Relaxed structures: V2Se3

In V2Se3, one Se atom in 18 (3-fold site) was replaced by P or Sb. All runs used one cell of 30 atoms, in which the atoms and the lattice relaxed.

V2Se3 (P21/m), relaxed in r2SCAN:
{"group": "P2_1/m", "cell": {"a": 6.417, "b": 3.358, "c": 8.867, "beta": 105.63}, "sites": [["Se", "2e", 0.0425, 0.25, 0.3417], ["Se", "2e", 0.2567, 0.25, 0.9899], ["Se", "2e", 0.4741, 0.25, 0.6948], ["V", "2e", 0.1197, 0.75, 0.138], ["V", "2e", 0.3238, 0.75, 0.4975]]}

P substituting for Se (3-fold site) in V2Se3 (P21/m), 1 in 18, relaxed in r2SCAN:
30
Lattice="-6.3529 3.3536 0.0205 6.3521 6.7057 -0.0199 2.2376 -3.3538 -8.5417" pbc="T T T"
Se 0.569 -0.82 -8.452
P 0.699 2.512 -8.453
Se 6.921 2.497 -8.472
V 2.668 -0.827 -7.355
V 2.672 5.864 -7.358
V 2.672 2.507 -7.341
Se -1.433 2.513 -5.956
Se 4.877 2.514 -5.94
Se 4.885 5.868 -5.949
Se 1.708 0.837 -5.612
Se 1.704 4.191 -5.615
Se 1.727 7.546 -5.612
V -0.916 0.844 -4.265
V -3.172 2.528 -4.27
V 3.143 2.515 -4.279
V -0.925 4.173 -4.267
V 5.422 4.2 -4.279
V 3.158 5.857 -4.276
Se 0.509 -0.84 -2.929
Se 0.516 2.517 -2.931
Se 0.521 5.867 -2.932
Se -2.646 0.842 -2.6
Se -2.65 4.204 -2.588
Se 3.697 4.177 -2.605
V -0.455 0.836 -1.181
V -0.464 4.258 -1.17
V -0.471 7.476 -1.17
Se -4.696 4.2 -0.067
Se 1.661 4.185 -0.095
Se 1.65 7.543 -0.097

P substituting for Se (3-fold site) in V2Se3 (P21/m), 1 in 18, relaxed in PBEsol:
30
Lattice="-6.2336 3.2622 -0.0405 6.2322 6.5219 0.0416 2.114 -3.2626 -8.3473" pbc="T T T"
Se 0.422 -0.797 -8.242
P 0.529 2.441 -8.235
Se 6.66 2.427 -8.203
V 2.521 -0.805 -7.167
V 2.528 2.437 -7.161
V 2.53 5.702 -7.174
Se -1.493 2.443 -5.904
Se 4.695 2.444 -5.816
Se 4.699 5.708 -5.822
Se 1.534 0.815 -5.469
Se 1.529 4.074 -5.476
Se 1.552 7.339 -5.464
V -0.884 0.826 -4.216
V -3.215 2.46 -4.192
V -0.889 4.054 -4.216
V 5.343 4.085 -4.163
V 2.982 2.449 -4.139
V 2.997 5.691 -4.134
Se 0.563 -0.816 -2.874
Se 0.566 2.451 -2.872
Se 0.567 5.703 -2.882
Se -2.585 0.818 -2.531
Se -2.59 4.091 -2.521
Se 3.64 4.06 -2.473
V -0.429 0.82 -1.17
V -0.439 4.128 -1.163
V -0.444 7.28 -1.164
Se -4.552 4.092 -0.14
Se 1.682 4.064 -0.103
Se 1.671 7.338 -0.108

Sb substituting for Se (3-fold site) in V2Se3 (P21/m), 1 in 18, relaxed in r2SCAN:
30
Lattice="-6.4262 3.3588 0.0621 6.4299 6.7245 -0.0645 2.319 -3.3583 -8.5956" pbc="T T T"
Se 0.631 -0.87 -8.485
Sb 0.495 2.527 -8.457
Se 7.064 2.563 -8.542
V 2.75 -0.873 -7.411
V 2.774 5.919 -7.432
V 2.801 2.526 -7.326
Se -1.434 2.522 -5.954
Se 5.007 2.526 -5.967
Se 4.983 5.884 -6.011
Se 1.801 0.84 -5.667
Se 1.803 4.205 -5.653
Se 1.79 7.563 -5.66
V -0.928 0.843 -4.285
V -3.177 2.5 -4.282
V 3.247 2.515 -4.329
V -0.907 4.173 -4.253
V 5.517 4.235 -4.31
V 3.251 5.906 -4.343
Se 0.56 -0.816 -2.965
Se 0.564 2.496 -2.967
Se 0.49 5.883 -2.912
Se 3.767 4.213 -2.663
Se -2.653 0.84 -2.598
Se -2.647 4.188 -2.6
V -0.417 0.839 -1.195
V -0.423 4.028 -1.237
V -0.428 7.74 -1.237
Se 1.644 4.192 -0.086
Se 1.647 7.558 -0.104
Se -4.732 4.212 -0.036

Sb substituting for Se (3-fold site) in V2Se3 (P21/m), 1 in 18, relaxed in PBEsol:
30
Lattice="-6.2813 3.2673 -0.0234 6.2836 6.539 0.0216 2.1542 -3.2668 -8.4024" pbc="T T T"
Se 0.46 -0.835 -8.293
Sb 0.309 2.458 -8.256
Se 6.751 2.478 -8.266
V 2.558 -0.856 -7.205
V 2.626 2.456 -7.153
V 2.585 5.761 -7.221
Se -1.534 2.447 -5.893
Se 4.747 5.724 -5.866
Se 4.769 2.456 -5.833
Se 1.576 0.822 -5.518
Se 1.582 4.084 -5.506
Se 1.569 7.355 -5.5
V -0.883 0.82 -4.244
V -3.247 2.445 -4.201
V 3.04 2.445 -4.172
V -0.874 4.05 -4.223
V 5.409 4.122 -4.193
V 3.037 5.735 -4.18
Se 0.613 -0.795 -2.917
Se 0.612 2.431 -2.918
Se 0.557 5.72 -2.881
Se -2.584 0.819 -2.546
Se -2.581 4.081 -2.542
Se 3.689 4.091 -2.522
V -0.403 0.819 -1.201
V -0.394 3.953 -1.243
V -0.396 7.488 -1.242
Se -4.583 4.098 -0.125
Se 1.666 4.066 -0.089
Se 1.673 7.358 -0.111
